Relaxed structures: K2Pt

In K2Pt, one K atom in 16 was replaced by Sr or Cs. All runs used one cell of 24 atoms, in which the atoms and the lattice relaxed.

K2Pt (Fm-3m), relaxed in r2SCAN (our DFT code):
{"group": "Fm-3m", "cell": {"a": 7.547}, "sites": [["K", "8c", 0.25, 0.25, 0.25], ["Pt", "4a", 0, 0, 0]]}

K2Pt (Fm-3m), relaxed in r2SCAN+D3(BJ)+SOC (our DFT code):
{"group": "Fm-3m", "cell": {"a": 7.472}, "sites": [["K", "8c", 0.25, 0.25, 0.25], ["Pt", "4a", 0, 0, 0]]}

K2Pt (Fm-3m), relaxed in PBE0 (our DFT code):
{"group": "Fm-3m", "cell": {"a": 7.66}, "sites": [["K", "8c", 0.25, 0.25, 0.25], ["Pt", "4a", 0, 0, 0]]}

Sr substituting for K in K2Pt (Fm-3m), 1 in 16, relaxed in r2SCAN (our DFT code):
{"group": "F-43m", "cell": {"a": 15.086}, "sites": [["K", "4b", 0, 0, 0.5], ["K", "4c", 0.25, 0.25, 0.25], ["K", "4d", 0.25, 0.25, 0.75], ["K", "24f", 0, 0, 0.2547], ["K", "24g", 0.0024, 0.25, 0.75], ["Pt", "16e", 0.1171, 0.1171, 0.1171], ["Pt", "16e", 0.125, 0.125, 0.625], ["Sr", "4a", 0, 0, 0]]}

Sr substituting for K in K2Pt (Fm-3m), 1 in 16, relaxed in PBEsol (our DFT code):
{"group": "F-43m", "cell": {"a": 14.937}, "sites": [["K", "4b", 0, 0, 0.5], ["K", "4c", 0.25, 0.25, 0.25], ["K", "4d", 0.25, 0.25, 0.75], ["K", "24f", 0, 0, 0.2547], ["K", "24g", 0.0028, 0.25, 0.75], ["Pt", "16e", 0.1168, 0.1168, 0.1168], ["Pt", "16e", 0.125, 0.125, 0.625], ["Sr", "4a", 0, 0, 0]]}

Sr substituting for K in K2Pt (Fm-3m), 1 in 16, relaxed in r2SCAN+D3(BJ)+SOC (our DFT code):
{"group": "F-43m", "cell": {"a": 14.934}, "sites": [["K", "4b", 0, 0, 0.5], ["K", "4c", 0.25, 0.25, 0.25], ["K", "4d", 0.25, 0.25, 0.75], ["K", "24f", 0, 0, 0.2548], ["K", "24g", 0.0019, 0.25, 0.75], ["Pt", "16e", 0.1177, 0.1177, 0.1177], ["Pt", "16e", 0.1251, 0.1251, 0.6251], ["Sr", "4a", 0, 0, 0]]}

Sr substituting for K in K2Pt (Fm-3m), 1 in 16, relaxed in HSE06 (our DFT code):
{"group": "F-43m", "cell": {"a": 15.302}, "sites": [["K", "4b", 0, 0, 0.5], ["K", "4c", 0.25, 0.25, 0.25], ["K", "4d", 0.25, 0.25, 0.75], ["K", "24f", 0, 0, 0.2549], ["K", "24g", 0.0039, 0.25, 0.75], ["Pt", "16e", 0.1163, 0.1163, 0.1163], ["Pt", "16e", 0.125, 0.125, 0.625], ["Sr", "4a", 0, 0, 0]]}

Sr substituting for K in K2Pt (Fm-3m), 1 in 16, relaxed in LDA (SIESTA):
{"group": "F-43m", "cell": {"a": 14.512}, "sites": [["K", "4b", 0, 0, 0.5], ["K", "4c", 0.25, 0.25, 0.25], ["K", "4d", 0.25, 0.25, 0.75], ["K", "24f", 0, 0, 0.2554], ["K", "24g", 0.0019, 0.25, 0.75], ["Pt", "16e", 0.1184, 0.1184, 0.1184], ["Pt", "16e", 0.1251, 0.1251, 0.6251], ["Sr", "4a", 0, 0, 0]]}

Cs substituting for K in K2Pt (Fm-3m), 1 in 16, relaxed in r2SCAN (our DFT code):
{"group": "F-43m", "cell": {"a": 15.171}, "sites": [["Cs", "4a", 0, 0, 0], ["K", "4b", 0, 0, 0.5], ["K", "4c", 0.25, 0.25, 0.25], ["K", "4d", 0.25, 0.25, 0.75], ["K", "24f", 0, 0, 0.2516], ["K", "24g", 0.0012, 0.25, 0.25], ["Pt", "16e", 0.125, 0.125, 0.625], ["Pt", "16e", 0.1262, 0.1262, 0.1262]]}

Cs substituting for K in K2Pt (Fm-3m), 1 in 16, relaxed in PBEsol (our DFT code):
{"group": "F-43m", "cell": {"a": 15.01}, "sites": [["Cs", "4a", 0, 0, 0], ["K", "4b", 0, 0, 0.5], ["K", "4c", 0.25, 0.25, 0.25], ["K", "4d", 0.25, 0.25, 0.75], ["K", "24f", 0, 0, 0.2516], ["K", "24g", 0.001, 0.25, 0.25], ["Pt", "16e", 0.1249, 0.1249, 0.6249], ["Pt", "16e", 0.1252, 0.1252, 0.1252]]}

Cs substituting for K in K2Pt (Fm-3m), 1 in 16, relaxed in r2SCAN+D3(BJ)+SOC (our DFT code):
{"group": "F-43m", "cell": {"a": 15.017}, "sites": [["Cs", "4a", 0, 0, 0], ["K", "4b", 0, 0, 0.5], ["K", "4c", 0.25, 0.25, 0.25], ["K", "4d", 0.25, 0.25, 0.75], ["K", "24f", 0, 0, 0.2515], ["K", "24g", 0.001, 0.25, 0.25], ["Pt", "16e", 0.125, 0.125, 0.625], ["Pt", "16e", 0.1261, 0.1261, 0.1261]]}

Cs substituting for K in K2Pt (Fm-3m), 1 in 16, relaxed in PBE0 (our DFT code):
{"group": "F-43m", "cell": {"a": 15.391}, "sites": [["Cs", "4a", 0, 0, 0], ["K", "4b", 0, 0, 0.5], ["K", "4c", 0.25, 0.25, 0.25], ["K", "4d", 0.25, 0.25, 0.75], ["K", "24f", 0, 0, 0.2518], ["K", "24g", 0.0013, 0.25, 0.25], ["Pt", "16e", 0.125, 0.125, 0.625], ["Pt", "16e", 0.1261, 0.1261, 0.1261]]}

Cs substituting for K in K2Pt (Fm-3m), 1 in 16, relaxed in HSE06 (our DFT code):
{"group": "F-43m", "cell": {"a": 15.394}, "sites": [["Cs", "4a", 0, 0, 0], ["K", "4b", 0, 0, 0.5], ["K", "4c", 0.25, 0.25, 0.25], ["K", "4d", 0.25, 0.25, 0.75], ["K", "24f", 0, 0, 0.2518], ["K", "24g", 0.0013, 0.25, 0.25], ["Pt", "16e", 0.125, 0.125, 0.625], ["Pt", "16e", 0.1261, 0.1261, 0.1261]]}

Cs substituting for K in K2Pt (Fm-3m), 1 in 16, relaxed in LDA (SIESTA):
{"group": "F-43m", "cell": {"a": 14.567}, "sites": [["Cs", "4a", 0, 0, 0], ["K", "4b", 0, 0, 0.5], ["K", "4c", 0.25, 0.25, 0.25], ["K", "4d", 0.25, 0.25, 0.75], ["K", "24f", 0, 0, 0.2521], ["K", "24g", 0.0011, 0.25, 0.25], ["Pt", "16e", 0.1251, 0.1251, 0.6251], ["Pt", "16e", 0.1253, 0.1253, 0.1253]]}
